ZrTi5Sn2 (I4/mmm)

This crystal was derived from Ti3Sn (Pm-3m) by replacing 16.7% of the Ti by Zr in an ordered pattern.

Method
r2SCAN: meta-GGA DFT (our DFT code), gave the structure
HSE06: hybrid DFT (our DFT code), relaxed for itself
PBEsol: plane-wave DFT (our DFT code), relaxed for itself
SevenNet-l3i5: machine-learned potential, relaxed for itself

Computing times, on virtual CPUs of a shared AMD EPYC server
Method | k-points | One run
r2SCAN (our DFT code) | 9×9×9 | 84 s on 1 CPU
PBEsol (our DFT code) | 9×9×9 | 63 s on 1 CPU
r2SCAN (our DFT code, second run) | 9×9×9 | 86 s on 1 CPU
OFR2 (VASP) | 9×9×9 | not given
HSE06 (our DFT code) | 7×7×7 | 50 s on 8 CPUs
HISS (our DFT code) | 7×7×7 | 47 s on 8 CPUs
SevenNet-l3i5 | n/a | under 1 s on 1 CPU
One run is the wall time to compute the 8-atom cell from scratch, at fixed geometry with those k-points, plus any analysis of its bands, orbitals and charges, which differs between methods.

HSE06 tends to make a metal's bands too wide and its moments too large, so a GGA is often nearer to measurement. The density of states is a broadened average over interpolated bands, and can be 20% or more from the value at the Fermi level itself.

Properties
Property | r2SCAN | HSE06 | PBEsol | SevenNet-l3i5
Formation energy (eV/atom) | −0.295 | −0.274 | −0.322 | −0.303
Volume per atom (Å³) | 18.66 | 18.58 | 18.04 | 18.88
Bulk modulus (GPa) | n/a | 120 | 119 | 109
Density of states within 0.4 eV of E_F (states/eV per atom) | 1.30 | 0.91 | 1.37 | n/a
Shear modulus (GPa) | n/a | 57 | 42 | 19
Debye temperature from elasticity (K) | n/a | 376 | 323 | 218

It has no band gap in r2SCAN, and the states at the Fermi level are mainly Ti d. It has none in HSE06 or HISS either.

Stability
At 0 K, r2SCAN finds no imaginary vibration at the zone centre, though PBEsol finds it unstable, with imaginary vibration at the zone centre (down to 72i cm⁻¹).

Structure
The crystal is tetragonal (I4/mmm). Its primitive cell in fractional coordinates:
a, b, c = 6.047, 6.047, 5.911 Å; α, β, γ = 59.24°, 59.24°, 90°
Zr 0.5 0 0
Ti 0 0.5 0
Ti 0 0 0.5
Ti 0.5 0.5 0.5
Ti 0 0.5 0.5
Ti 0.5 0 0.5
Sn 0 0 0
Sn 0.5 0.5 0